Relaxed structures: K3BrI2

In K3BrI2, every K atom was replaced by Rb or Cs. Each began in the structure of K3BrI2, and the atoms and the lattice relaxed within its symmetry.

K3BrI2 (P-3m1), relaxed in HSE06 (VASP):
{"group": "P-3m1", "cell": {"a": 4.935, "c": 12.127}, "sites": [["Br", "1b", 0, 0, 0.5], ["I", "2d", "1/3", "2/3", 0.8259], ["K", "1a", 0, 0, 0], ["K", "2d", "1/3", "2/3", 0.3481]]}

K3BrI2 (P-3m1), relaxed in PBEsol (VASP):
{"group": "P-3m1", "cell": {"a": 4.844, "c": 11.918}, "sites": [["Br", "1b", 0, 0, 0.5], ["I", "2d", "1/3", "2/3", 0.8257], ["K", "1a", 0, 0, 0], ["K", "2d", "1/3", "2/3", 0.3486]]}

K3BrI2 (P-3m1), relaxed in r2SCAN (VASP):
{"group": "P-3m1", "cell": {"a": 4.899, "c": 12.02}, "sites": [["Br", "1b", 0, 0, 0.5], ["I", "2d", "1/3", "2/3", 0.8254], ["K", "1a", 0, 0, 0], ["K", "2d", "1/3", "2/3", 0.349]]}

K3BrI2 (P-3m1), relaxed in PBEsol+D3(BJ) (GPAW):
{"group": "P-3m1", "cell": {"a": 4.721, "c": 11.602}, "sites": [["Br", "1b", 0, 0, 0.5], ["I", "2d", "1/3", "2/3", 0.8253], ["K", "1a", 0, 0, 0], ["K", "2d", "1/3", "2/3", 0.3496]]}

K3BrI2 (P-3m1), relaxed in N12 (VASP):
{"group": "P-3m1", "cell": {"a": 4.911, "c": 12.086}, "sites": [["Br", "1b", 0, 0, 0.5], ["I", "2d", "1/3", "2/3", 0.8257], ["K", "1a", 0, 0, 0], ["K", "2d", "1/3", "2/3", 0.3485]]}

K3BrI2 (P-3m1), relaxed in HSE12 (VASP):
{"group": "P-3m1", "cell": {"a": 4.927, "c": 12.107}, "sites": [["Br", "1b", 0, 0, 0.5], ["I", "2d", "1/3", "2/3", 0.8259], ["K", "1a", 0, 0, 0], ["K", "2d", "1/3", "2/3", 0.3482]]}

K3BrI2 (P-3m1), relaxed in BLYP (SIESTA):
{"group": "P-3m1", "cell": {"a": 5.049, "c": 12.389}, "sites": [["Br", "1b", 0, 0, 0.5], ["I", "2d", "1/3", "2/3", 0.8258], ["K", "1a", 0, 0, 0], ["K", "2d", "1/3", "2/3", 0.3479]]}

Rb3BrI2 (P-3m1), relaxed in HSE06 (VASP):
{"group": "P-3m1", "cell": {"a": 5.147, "c": 12.654}, "sites": [["Br", "1b", 0, 0, 0.5], ["I", "2d", "1/3", "2/3", 0.826], ["Rb", "1a", 0, 0, 0], ["Rb", "2d", "1/3", "2/3", 0.3477]]}

Rb3BrI2 (P-3m1), relaxed in PBEsol (VASP):
{"group": "P-3m1", "cell": {"a": 5.044, "c": 12.417}, "sites": [["Br", "1b", 0, 0, 0.5], ["I", "2d", "1/3", "2/3", 0.8258], ["Rb", "1a", 0, 0, 0], ["Rb", "2d", "1/3", "2/3", 0.3483]]}

Rb3BrI2 (P-3m1), relaxed in r2SCAN (VASP):
{"group": "P-3m1", "cell": {"a": 5.117, "c": 12.562}, "sites": [["Br", "1b", 0, 0, 0.5], ["I", "2d", "1/3", "2/3", 0.8255], ["Rb", "1a", 0, 0, 0], ["Rb", "2d", "1/3", "2/3", 0.3488]]}

Rb3BrI2 (P-3m1), relaxed in PBEsol+D3(BJ) (GPAW):
{"group": "P-3m1", "cell": {"a": 4.933, "c": 12.139}, "sites": [["Br", "1b", 0, 0, 0.5], ["I", "2d", "1/3", "2/3", 0.8254], ["Rb", "1a", 0, 0, 0], ["Rb", "2d", "1/3", "2/3", 0.3492]]}

Rb3BrI2 (P-3m1), relaxed in N12 (VASP):
{"group": "P-3m1", "cell": {"a": 5.13, "c": 12.619}, "sites": [["Br", "1b", 0, 0, 0.5], ["I", "2d", "1/3", "2/3", 0.8261], ["Rb", "1a", 0, 0, 0], ["Rb", "2d", "1/3", "2/3", 0.3478]]}

Rb3BrI2 (P-3m1), relaxed in HSE12 (VASP):
{"group": "P-3m1", "cell": {"a": 5.141, "c": 12.64}, "sites": [["Br", "1b", 0, 0, 0.5], ["I", "2d", "1/3", "2/3", 0.826], ["Rb", "1a", 0, 0, 0], ["Rb", "2d", "1/3", "2/3", 0.3478]]}

Rb3BrI2 (P-3m1), relaxed in BLYP (SIESTA):
{"group": "P-3m1", "cell": {"a": 5.259, "c": 12.924}, "sites": [["Br", "1b", 0, 0, 0.5], ["I", "2d", "1/3", "2/3", 0.8261], ["Rb", "1a", 0, 0, 0], ["Rb", "2d", "1/3", "2/3", 0.3475]]}

Cs3BrI2 (P-3m1), relaxed in HSE06 (VASP):
{"group": "P-3m1", "cell": {"a": 5.409, "c": 13.299}, "sites": [["Br", "1b", 0, 0, 0.5], ["Cs", "1a", 0, 0, 0], ["Cs", "2d", "1/3", "2/3", 0.3475], ["I", "2d", "1/3", "2/3", 0.8262]]}

Cs3BrI2 (P-3m1), relaxed in PBEsol (VASP):
{"group": "P-3m1", "cell": {"a": 5.288, "c": 13.031}, "sites": [["Br", "1b", 0, 0, 0.5], ["Cs", "1a", 0, 0, 0], ["Cs", "2d", "1/3", "2/3", 0.3481], ["I", "2d", "1/3", "2/3", 0.8259]]}

Cs3BrI2 (P-3m1), relaxed in r2SCAN (VASP):
{"group": "P-3m1", "cell": {"a": 5.391, "c": 13.229}, "sites": [["Br", "1b", 0, 0, 0.5], ["Cs", "1a", 0, 0, 0], ["Cs", "2d", "1/3", "2/3", 0.3488], ["I", "2d", "1/3", "2/3", 0.8255]]}

Cs3BrI2 (P-3m1), relaxed in PBEsol+D3(BJ) (GPAW):
{"group": "P-3m1", "cell": {"a": 5.179, "c": 12.751}, "sites": [["Br", "1b", 0, 0, 0.5], ["Cs", "1a", 0, 0, 0], ["Cs", "2d", "1/3", "2/3", 0.3491], ["I", "2d", "1/3", "2/3", 0.8254]]}

Cs3BrI2 (P-3m1), relaxed in N12 (VASP):
{"group": "P-3m1", "cell": {"a": 5.394, "c": 13.305}, "sites": [["Br", "1b", 0, 0, 0.5], ["Cs", "1a", 0, 0, 0], ["Cs", "2d", "1/3", "2/3", 0.3474], ["I", "2d", "1/3", "2/3", 0.8262]]}

Cs3BrI2 (P-3m1), relaxed in HSE12 (VASP):
{"group": "P-3m1", "cell": {"a": 5.404, "c": 13.284}, "sites": [["Br", "1b", 0, 0, 0.5], ["Cs", "1a", 0, 0, 0], ["Cs", "2d", "1/3", "2/3", 0.3475], ["I", "2d", "1/3", "2/3", 0.8262]]}

Cs3BrI2 (P-3m1), relaxed in BLYP (SIESTA):
{"group": "P-3m1", "cell": {"a": 5.503, "c": 13.591}, "sites": [["Br", "1b", 0, 0, 0.5], ["Cs", "1a", 0, 0, 0], ["Cs", "2d", "1/3", "2/3", 0.3474], ["I", "2d", "1/3", "2/3", 0.8263]]}

Rb3BrI2 (P-3m1), held on the lattice of K3BrI2, relaxed in HSE06 (VASP):
{"group": "P-3m1", "cell": {"a": 4.935, "c": 12.127}, "sites": [["Br", "1b", 0, 0, 0.5], ["I", "2d", "1/3", "2/3", 0.8253], ["Rb", "1a", 0, 0, 0], ["Rb", "2d", "1/3", "2/3", 0.3493]]}

Rb3BrI2 (P-3m1), held on the lattice of K3BrI2, relaxed in PBEsol (VASP):
{"group": "P-3m1", "cell": {"a": 4.844, "c": 11.918}, "sites": [["Br", "1b", 0, 0, 0.5], ["I", "2d", "1/3", "2/3", 0.8251], ["Rb", "1a", 0, 0, 0], ["Rb", "2d", "1/3", "2/3", 0.3498]]}

Rb3BrI2 (P-3m1), held on the lattice of K3BrI2, relaxed in r2SCAN (VASP):
{"group": "P-3m1", "cell": {"a": 4.899, "c": 12.02}, "sites": [["Br", "1b", 0, 0, 0.5], ["I", "2d", "1/3", "2/3", 0.8248], ["Rb", "1a", 0, 0, 0], ["Rb", "2d", "1/3", "2/3", 0.3503]]}

Rb3BrI2 (P-3m1), held on the lattice of K3BrI2, relaxed in PBEsol+D3(BJ) (GPAW):
{"group": "P-3m1", "cell": {"a": 4.721, "c": 11.603}, "sites": [["Br", "1b", 0, 0, 0.5], ["I", "2d", "1/3", "2/3", 0.8247], ["Rb", "1a", 0, 0, 0], ["Rb", "2d", "1/3", "2/3", 0.3506]]}

Rb3BrI2 (P-3m1), held on the lattice of K3BrI2, relaxed in N12 (VASP):
{"group": "P-3m1", "cell": {"a": 4.911, "c": 12.085}, "sites": [["Br", "1b", 0, 0, 0.5], ["I", "2d", "1/3", "2/3", 0.8251], ["Rb", "1a", 0, 0, 0], ["Rb", "2d", "1/3", "2/3", 0.3496]]}

Rb3BrI2 (P-3m1), held on the lattice of K3BrI2, relaxed in HSE12 (VASP):
{"group": "P-3m1", "cell": {"a": 4.927, "c": 12.108}, "sites": [["Br", "1b", 0, 0, 0.5], ["I", "2d", "1/3", "2/3", 0.8253], ["Rb", "1a", 0, 0, 0], ["Rb", "2d", "1/3", "2/3", 0.3493]]}

Rb3BrI2 (P-3m1), held on the lattice of K3BrI2, relaxed in BLYP (SIESTA):
{"group": "P-3m1", "cell": {"a": 5.049, "c": 12.39}, "sites": [["Br", "1b", 0, 0, 0.5], ["I", "2d", "1/3", "2/3", 0.8253], ["Rb", "1a", 0, 0, 0], ["Rb", "2d", "1/3", "2/3", 0.3492]]}
